Relaxed structures from a DFT study of interstitial Fe in ZrO2 (P21/c)

They can include metastable forms and reference structures, such as a clean host or a free molecule. Learned potentials proposed many of the starting structures, and made any amorphous part.

A periodic cell (FeO48Zr24, charge -2, net moment 2 μB), relaxed in HSE06:
73
Lattice="6.0144 -5.2253 -5.2696 6.0144 5.2253 -5.2696 3.4302 0 10.5104" pbc="T T T"
O 8.482 0.78 -7.076
Zr 10.266 -0.198 -6.785
Zr 7.344 -2.817 -6.368
Zr 7.362 2.364 -6.375
O 9.096 -1.747 -6.094
O 10.965 1.27 -5.396
O 6.25 -1.25 -5.185
O 11.428 -1.215 -5.151
O 6.229 3.936 -5.152
O 8.078 1.768 -4.501
O 8.005 -3.324 -4.373
Zr 9.857 -2.299 -4.165
Zr 6.925 0.252 -3.76
Zr 12.079 0.271 -3.748
O 8.689 -0.767 -3.479
O 5.373 1.353 -2.767
O 10.553 1.377 -2.752
O 5.289 -3.861 -2.733
O 5.874 -1.35 -2.591
O 10.987 -1.329 -2.513
O 5.77 3.874 -2.49
O 7.659 -4.392 -1.808
O 2.515 0.878 -1.789
O 7.692 0.895 -1.839
O 12.858 0.905 -1.832
Zr 9.416 -0.186 -1.558
Zr 4.272 -0.242 -1.495
Zr 14.555 -0.223 -1.537
Zr 6.507 -2.824 -1.151
Zr 6.511 2.395 -1.1
O 3.153 -1.941 -1.005
O 8.303 -1.769 -0.88
O 8.197 3.51 -0.723
O 10.073 1.269 -0.132
O 4.973 1.368 -0.131
O 5.648 -1.345 0.022
O 10.564 -1.263 0.11
O 7.299 -3.521 0.777
O 7.255 1.711 0.805
O 12.395 1.736 0.805
Fe 3.289 0.426 0.871
Zr 3.845 -2.262 0.967
Zr 8.979 -2.394 1.07
Zr 8.939 2.828 1.116
Zr 5.988 0.171 1.502
Zr 11.227 0.213 1.508
Zr 0.85 0.175 1.58
O 7.788 -0.921 1.815
O 12.951 -0.867 1.78
O 7.776 4.339 1.854
O 2.467 -1.087 2.022
O 9.648 -3.886 2.496
O 9.643 1.336 2.494
O 4.438 1.363 2.508
O 10.114 -1.359 2.723
O 4.989 -1.325 2.791
O 10.111 3.883 2.753
O 6.798 0.884 3.422
Zr 3.369 -0.258 3.744
Zr 8.522 -0.228 3.692
Zr 5.621 -2.83 4.152
Zr 5.627 2.384 4.153
O 7.352 -1.728 4.448
O 7.34 3.487 4.443
O 9.205 -3.957 5.116
O 9.173 1.255 5.114
O 4.08 1.253 5.151
O 4.519 -1.281 5.402
O 6.377 1.74 6.073
Zr 8.118 -2.372 6.351
Zr 8.105 2.822 6.351
Zr 5.203 0.208 6.799
O 6.922 -0.87 7.049

A periodic cell (FeO48Zr24, charge -2), relaxed in DD-RSH-CAM:
73
Lattice="6.0144 -5.2253 -5.2696 6.0144 5.2253 -5.2696 3.4302 0 10.5104" pbc="T T T"
O 8.511 0.83 -7.114
Zr 10.265 -0.2 -6.808
Zr 7.357 2.375 -6.377
Zr 7.364 -2.856 -6.34
O 9.084 -1.685 -6.048
O 10.979 1.254 -5.394
O 6.23 -1.253 -5.16
O 6.213 3.848 -5.204
O 11.422 -1.235 -5.129
O 8.117 1.708 -4.513
O 8.052 -3.295 -4.406
Zr 9.841 -2.236 -4.147
Zr 6.913 0.249 -3.763
Zr 12.104 0.262 -3.741
O 8.662 -0.781 -3.419
O 5.385 1.343 -2.778
O 10.559 1.377 -2.775
O 5.289 -3.848 -2.716
O 5.862 -1.351 -2.571
O 10.966 -1.296 -2.492
O 5.764 3.851 -2.475
O 2.585 0.942 -1.894
O 12.874 0.931 -1.873
O 7.698 -4.361 -1.832
O 7.69 0.925 -1.845
Zr 4.254 -0.252 -1.567
Zr 9.392 -0.186 -1.526
Zr 14.573 -0.223 -1.538
Zr 6.513 -2.838 -1.149
Zr 6.479 2.378 -1.085
O 3.111 -1.883 -0.919
O 8.259 -1.729 -0.829
O 8.169 3.52 -0.74
O 4.907 1.301 -0.119
O 10.082 1.275 -0.148
O 5.553 -1.359 0.043
O 10.534 -1.269 0.133
O 7.308 -3.536 0.758
O 7.262 1.701 0.771
O 12.4 1.71 0.772
Fe 3.351 0.42 0.919
Zr 3.867 -2.359 1.007
Zr 8.981 -2.397 1.091
Zr 8.945 2.828 1.107
Zr 0.84 0.171 1.531
Zr 6.035 0.178 1.528
Zr 11.228 0.213 1.518
O 7.781 -0.952 1.848
O 12.908 -0.902 1.826
O 2.551 -1.077 1.947
O 7.766 4.31 1.87
O 9.669 -3.906 2.482
O 9.649 1.336 2.478
O 4.464 1.394 2.488
O 10.106 3.885 2.737
O 10.097 -1.371 2.754
O 4.981 -1.326 2.811
O 6.834 0.921 3.396
Zr 8.537 -0.24 3.716
Zr 3.359 -0.261 3.758
Zr 5.64 -2.833 4.153
Zr 5.642 2.392 4.151
O 7.321 -1.69 4.475
O 7.298 3.555 4.477
O 9.137 -3.9 5.097
O 9.202 1.242 5.107
O 4.097 1.255 5.129
O 4.487 -1.281 5.398
O 6.408 1.711 6.011
Zr 8.126 -2.401 6.348
Zr 8.11 2.855 6.348
Zr 5.216 0.221 6.777
O 6.898 -0.915 7.064
